Relaxed structures: BaScGeH

In BaScGeH, one Ba atom in 8 was replaced by Sr, Cs or La. All runs used one cell of 32 atoms, in which the atoms and the lattice relaxed.

BaScGeH (P-6m2), relaxed in r2SCAN (VASP):
{"group": "P-6m2", "cell": {"a": 4.717, "c": 4.763}, "sites": [["Ba", "1e", "2/3", "1/3", 0], ["Ge", "1d", "1/3", "2/3", 0.5], ["H", "1a", 0, 0, 0], ["Sc", "1b", 0, 0, 0.5]]}

Sr substituting for Ba in BaScGeH (P-6m2), 1 in 8, relaxed in r2SCAN (VASP):
{"group": "P-6m2", "cell": {"a": 9.406, "c": 9.478}, "sites": [["Ba", "1e", "2/3", "1/3", 0], ["Ba", "3j", 0.1657, 0.3314, 0], ["Ba", "3k", 0.1668, 0.3335, 0.5], ["Ge", "2g", 0, 0, 0.2521], ["Ge", "6n", 0.5004, 0.0008, 0.2525], ["H", "1c", "1/3", "2/3", 0], ["H", "1d", "1/3", "2/3", 0.5], ["H", "3j", 0.3339, 0.167, 0], ["H", "3k", 0.3433, 0.1716, 0.5], ["Sc", "2h", "1/3", "2/3", 0.2503], ["Sc", "6n", 0.3352, 0.1676, 0.2524], ["Sr", "1f", "2/3", "1/3", 0.5]]}

Sr substituting for Ba in BaScGeH (P-6m2), 1 in 8, relaxed in PBEsol (VASP):
{"group": "P-6m2", "cell": {"a": 9.345, "c": 9.177}, "sites": [["Ba", "1b", 0, 0, 0.5], ["Ba", "3j", 0.0001, 0.5001, 0], ["Ba", "3k", 0.0014, 0.5007, 0.5], ["Ge", "2h", "1/3", "2/3", 0.2485], ["Ge", "6n", 0.3326, 0.1663, 0.2477], ["H", "1e", "2/3", "1/3", 0], ["H", "1f", "2/3", "1/3", 0.5], ["H", "3j", 0.1619, 0.3238, 0], ["H", "3k", 0.1664, 0.3329, 0.5], ["Sc", "2i", "2/3", "1/3", 0.2497], ["Sc", "6n", 0.1659, 0.3317, 0.2488], ["Sr", "1a", 0, 0, 0]]}

Cs substituting for Ba in BaScGeH (P-6m2), 1 in 8, relaxed in r2SCAN (VASP):
{"group": "P-6m2", "cell": {"a": 9.499, "c": 9.426}, "sites": [["Ba", "1f", "2/3", "1/3", 0.5], ["Ba", "3j", 0.1677, 0.3354, 0], ["Ba", "3k", 0.1656, 0.3313, 0.5], ["Cs", "1e", "2/3", "1/3", 0], ["Ge", "2g", 0, 0, 0.2505], ["Ge", "6n", 0.0034, 0.5017, 0.2561], ["H", "1c", "1/3", "2/3", 0], ["H", "1d", "1/3", "2/3", 0.5], ["H", "3j", 0.3167, 0.1584, 0], ["H", "3k", 0.3345, 0.1673, 0.5], ["Sc", "2h", "1/3", "2/3", 0.2548], ["Sc", "6n", 0.3359, 0.168, 0.2448]]}

Cs substituting for Ba in BaScGeH (P-6m2), 1 in 8, relaxed in PBEsol (VASP):
{"group": "P-6m2", "cell": {"a": 9.428, "c": 9.141}, "sites": [["Ba", "1b", 0, 0, 0.5], ["Ba", "3j", 0.5007, 0.0013, 0], ["Ba", "3k", 0.0018, 0.5009, 0.5], ["Cs", "1a", 0, 0, 0], ["Ge", "2h", "1/3", "2/3", 0.2503], ["Ge", "6n", 0.3367, 0.1683, 0.2569], ["H", "1e", "2/3", "1/3", 0], ["H", "1f", "2/3", "1/3", 0.5], ["H", "3j", 0.1753, 0.3506, 0], ["H", "3k", 0.1661, 0.3323, 0.5], ["Sc", "2i", "2/3", "1/3", 0.2532], ["Sc", "6n", 0.1652, 0.3304, 0.2451]]}

La substituting for Ba in BaScGeH (P-6m2), 1 in 8, relaxed in r2SCAN (VASP):
{"group": "P-6m2", "cell": {"a": 9.412, "c": 9.363}, "sites": [["Ba", "1b", 0, 0, 0.5], ["Ba", "3j", 0.0019, 0.501, 0], ["Ba", "3k", 0.5, 0.0001, 0.5], ["Ge", "2h", "1/3", "2/3", 0.2478], ["Ge", "6n", 0.3298, 0.1649, 0.2423], ["H", "1e", "2/3", "1/3", 0], ["H", "1f", "2/3", "1/3", 0.5], ["H", "3j", 0.1564, 0.3127, 0], ["H", "3k", 0.1667, 0.3334, 0.5], ["La", "1a", 0, 0, 0], ["Sc", "2i", "2/3", "1/3", 0.2446], ["Sc", "6n", 0.1665, 0.3331, 0.2514]]}

La substituting for Ba in BaScGeH (P-6m2), 1 in 8, relaxed in PBEsol (VASP):
{"group": "P-6m2", "cell": {"a": 9.347, "c": 9.07}, "sites": [["Ba", "1f", "2/3", "1/3", 0.5], ["Ba", "3j", 0.1661, 0.3322, 0], ["Ba", "3k", 0.1666, 0.3331, 0.5], ["Ge", "2g", 0, 0, 0.2485], ["Ge", "6n", 0.5018, 0.0035, 0.2414], ["H", "1c", "1/3", "2/3", 0], ["H", "1d", "1/3", "2/3", 0.5], ["H", "3j", 0.3535, 0.1768, 0], ["H", "3k", 0.3333, 0.1667, 0.5], ["La", "1e", "2/3", "1/3", 0], ["Sc", "2h", "1/3", "2/3", 0.2469], ["Sc", "6n", 0.3333, 0.1667, 0.2509]]}
